Relaxed structures: In4NP2Sb

In In4NP2Sb, every Sb atom was replaced by As or Bi. Each began in the structure of In4NP2Sb, and the atoms and the lattice relaxed within its symmetry.

In4NP2Sb (P3m1), relaxed in LDA (VASP):
{"group": "P3m1", "cell": {"a": 4.047, "c": 13.591}, "sites": [["In", "1b", "1/3", "2/3", 0.0306], ["In", "1b", "1/3", "2/3", 0.4736], ["In", "1c", "2/3", "1/3", 0.2224], ["In", "1c", "2/3", "1/3", 0.7797], ["N", "1b", "1/3", "2/3", 0.1881], ["P", "1c", "2/3", "1/3", 0.4109], ["P", "1c", "2/3", "1/3", 0.9626], ["Sb", "1b", "1/3", "2/3", 0.68]]}

In4NP2Sb (P3m1), relaxed in TM (VASP):
{"group": "P3m1", "cell": {"a": 4.072, "c": 13.73}, "sites": [["In", "1b", "1/3", "2/3", 0.0318], ["In", "1b", "1/3", "2/3", 0.4728], ["In", "1c", "2/3", "1/3", 0.2216], ["In", "1c", "2/3", "1/3", 0.7804], ["N", "1b", "1/3", "2/3", 0.1894], ["P", "1c", "2/3", "1/3", 0.4099], ["P", "1c", "2/3", "1/3", 0.9629], ["Sb", "1b", "1/3", "2/3", 0.6793]]}

In4NP2As (P3m1), relaxed in LDA (VASP):
{"group": "P3m1", "cell": {"a": 3.997, "c": 13.196}, "sites": [["As", "1b", "1/3", "2/3", 0.684], ["In", "1b", "1/3", "2/3", 0.0256], ["In", "1b", "1/3", "2/3", 0.4866], ["In", "1c", "2/3", "1/3", 0.2259], ["In", "1c", "2/3", "1/3", 0.7646], ["N", "1b", "1/3", "2/3", 0.1883], ["P", "1c", "2/3", "1/3", 0.4184], ["P", "1c", "2/3", "1/3", 0.9545]]}

In4NP2As (P3m1), relaxed in TM (VASP):
{"group": "P3m1", "cell": {"a": 4.027, "c": 13.317}, "sites": [["As", "1b", "1/3", "2/3", 0.6836], ["In", "1b", "1/3", "2/3", 0.0262], ["In", "1b", "1/3", "2/3", 0.4867], ["In", "1c", "2/3", "1/3", 0.2254], ["In", "1c", "2/3", "1/3", 0.7646], ["N", "1b", "1/3", "2/3", 0.1893], ["P", "1c", "2/3", "1/3", 0.4178], ["P", "1c", "2/3", "1/3", 0.9544]]}

In4NP2As (P3m1), relaxed in HSE06 (our DFT code):
{"group": "P3m1", "cell": {"a": 4.051, "c": 13.294}, "sites": [["As", "1b", "1/3", "2/3", 0.6849], ["In", "1b", "1/3", "2/3", 0.0249], ["In", "1b", "1/3", "2/3", 0.4869], ["In", "1c", "2/3", "1/3", 0.2264], ["In", "1c", "2/3", "1/3", 0.7636], ["N", "1b", "1/3", "2/3", 0.1875], ["P", "1c", "2/3", "1/3", 0.4189], ["P", "1c", "2/3", "1/3", 0.9549]]}

In4NP2Bi (P3m1), unstable to distortion according to a learned potential, relaxed in PBEsol (our DFT code):
{"group": "P3m1", "cell": {"a": 4.077, "c": 14.028}, "sites": [["Bi", "1b", "1/3", "2/3", 0.6773], ["In", "1b", "1/3", "2/3", 0.0348], ["In", "1b", "1/3", "2/3", 0.466], ["In", "1c", "2/3", "1/3", 0.2194], ["In", "1c", "2/3", "1/3", 0.7889], ["N", "1b", "1/3", "2/3", 0.1882], ["P", "1c", "2/3", "1/3", 0.4063], ["P", "1c", "2/3", "1/3", 0.967]]}

In4NP2Bi (P3m1), unstable to distortion according to a learned potential, relaxed in LDA (VASP):
{"group": "P3m1", "cell": {"a": 4.043, "c": 13.915}, "sites": [["Bi", "1b", "1/3", "2/3", 0.6768], ["In", "1b", "1/3", "2/3", 0.0349], ["In", "1b", "1/3", "2/3", 0.4661], ["In", "1c", "2/3", "1/3", 0.2197], ["In", "1c", "2/3", "1/3", 0.7888], ["N", "1b", "1/3", "2/3", 0.1884], ["P", "1c", "2/3", "1/3", 0.4062], ["P", "1c", "2/3", "1/3", 0.967]]}

In4NP2Bi (P3m1), unstable to distortion according to a learned potential, relaxed in TM (VASP):
{"group": "P3m1", "cell": {"a": 4.063, "c": 14.078}, "sites": [["Bi", "1b", "1/3", "2/3", 0.6762], ["In", "1b", "1/3", "2/3", 0.036], ["In", "1b", "1/3", "2/3", 0.4655], ["In", "1c", "2/3", "1/3", 0.2186], ["In", "1c", "2/3", "1/3", 0.7898], ["N", "1b", "1/3", "2/3", 0.1895], ["P", "1c", "2/3", "1/3", 0.4052], ["P", "1c", "2/3", "1/3", 0.9672]]}

In4NP2Bi (P3m1), unstable to distortion according to a learned potential, relaxed in HSE06 (our DFT code):
{"group": "P3m1", "cell": {"a": 4.112, "c": 13.939}, "sites": [["Bi", "1b", "1/3", "2/3", 0.679], ["In", "1b", "1/3", "2/3", 0.033], ["In", "1b", "1/3", "2/3", 0.4677], ["In", "1c", "2/3", "1/3", 0.2206], ["In", "1c", "2/3", "1/3", 0.7859], ["N", "1b", "1/3", "2/3", 0.1874], ["P", "1c", "2/3", "1/3", 0.408], ["P", "1c", "2/3", "1/3", 0.9664]]}

In4NP2As (P3m1), held on the lattice of In4NP2Sb, relaxed in r2SCAN (our DFT code):
{"group": "P3m1", "cell": {"a": 4.11, "c": 13.731}, "sites": [["As", "1b", "1/3", "2/3", 0.6852], ["In", "1b", "1/3", "2/3", 0.0253], ["In", "1b", "1/3", "2/3", 0.4875], ["In", "1c", "2/3", "1/3", 0.2266], ["In", "1c", "2/3", "1/3", 0.7647], ["N", "1b", "1/3", "2/3", 0.1853], ["P", "1c", "2/3", "1/3", 0.419], ["P", "1c", "2/3", "1/3", 0.9544]]}

In4NP2As (P3m1), held on the lattice of In4NP2Sb, relaxed in PBEsol (our DFT code):
{"group": "P3m1", "cell": {"a": 4.082, "c": 13.704}, "sites": [["As", "1b", "1/3", "2/3", 0.6847], ["In", "1b", "1/3", "2/3", 0.0258], ["In", "1b", "1/3", "2/3", 0.4872], ["In", "1c", "2/3", "1/3", 0.2261], ["In", "1c", "2/3", "1/3", 0.7657], ["N", "1b", "1/3", "2/3", 0.1857], ["P", "1c", "2/3", "1/3", 0.4185], ["P", "1c", "2/3", "1/3", 0.9544]]}

In4NP2As (P3m1), held on the lattice of In4NP2Sb, relaxed in LDA (VASP):
{"group": "P3m1", "cell": {"a": 4.047, "c": 13.59}, "sites": [["As", "1b", "1/3", "2/3", 0.6845], ["In", "1b", "1/3", "2/3", 0.0259], ["In", "1b", "1/3", "2/3", 0.4873], ["In", "1c", "2/3", "1/3", 0.2263], ["In", "1c", "2/3", "1/3", 0.7656], ["N", "1b", "1/3", "2/3", 0.1858], ["P", "1c", "2/3", "1/3", 0.4184], ["P", "1c", "2/3", "1/3", 0.9542]]}

In4NP2As (P3m1), held on the lattice of In4NP2Sb, relaxed in TM (VASP):
{"group": "P3m1", "cell": {"a": 4.073, "c": 13.723}, "sites": [["As", "1b", "1/3", "2/3", 0.6839], ["In", "1b", "1/3", "2/3", 0.0262], ["In", "1b", "1/3", "2/3", 0.4876], ["In", "1c", "2/3", "1/3", 0.2265], ["In", "1c", "2/3", "1/3", 0.7653], ["N", "1b", "1/3", "2/3", 0.1867], ["P", "1c", "2/3", "1/3", 0.4179], ["P", "1c", "2/3", "1/3", 0.9539]]}

In4NP2As (P3m1), held on the lattice of In4NP2Sb, relaxed in HSE06 (our DFT code):
{"group": "P3m1", "cell": {"a": 4.102, "c": 13.715}, "sites": [["As", "1b", "1/3", "2/3", 0.6853], ["In", "1b", "1/3", "2/3", 0.0253], ["In", "1b", "1/3", "2/3", 0.4876], ["In", "1c", "2/3", "1/3", 0.2268], ["In", "1c", "2/3", "1/3", 0.7646], ["N", "1b", "1/3", "2/3", 0.1851], ["P", "1c", "2/3", "1/3", 0.4188], ["P", "1c", "2/3", "1/3", 0.9546]]}
